Relaxed structures: WMoSe4

Sheets with different numbers of (010) layers were taken from layered WMoSe4, stacked as in the bulk. Indices refer to the conventional cell of the ordered crystal (Pmmn). On the hexagonal axes of the simpler crystal in which Mo and W aren't told apart, (010) is of the type {0001}. Each sheet stands free in vacuum, and its atoms and in-plane lattice relaxed.

WMoSe4 (Pmmn), relaxed in PBE+D3(BJ) (VASP):
{"group": "Pmmn", "origin": 2, "cell": {"a": 3.28, "b": 12.755, "c": 5.683}, "sites": [["Mo", "2b", 0.25, 0.75, 0.9176], ["Se", "4e", 0.25, 0.1182, 0.917], ["Se", "4e", 0.25, 0.6183, 0.5838], ["W", "2a", 0.25, 0.25, 0.5844]]}

A sheet of WMoSe4 (Pmmn), 1 layer, relaxed in PBE+D3(BJ) (VASP):
6
Lattice="3.2854 0 0 0 5.692 0 0 0 16.3623" pbc="T T F"
Se 0 0.473 6.499
Se 1.643 3.322 6.5
W 0 2.366 8.181
Mo 1.643 5.222 8.181
Se 0 0.473 9.863
Se 1.643 3.322 9.862

A sheet of WMoSe4 (Pmmn), 2 layers, relaxed in PBE+D3(BJ) (VASP):
12
Lattice="3.2826 0 0 0 5.6871 0 0 0 22.7398" pbc="T T F"
Se 0 0.472 6.49
Se 1.641 3.319 6.491
W 0 2.364 8.172
Mo 1.641 5.218 8.171
Se 0 0.472 9.853
Se 1.641 3.32 9.852
Se 0 2.367 12.888
Se 1.641 5.215 12.886
Mo 0 0.469 14.568
W 1.641 3.323 14.568
Se 0 2.368 16.249
Se 1.641 5.215 16.25
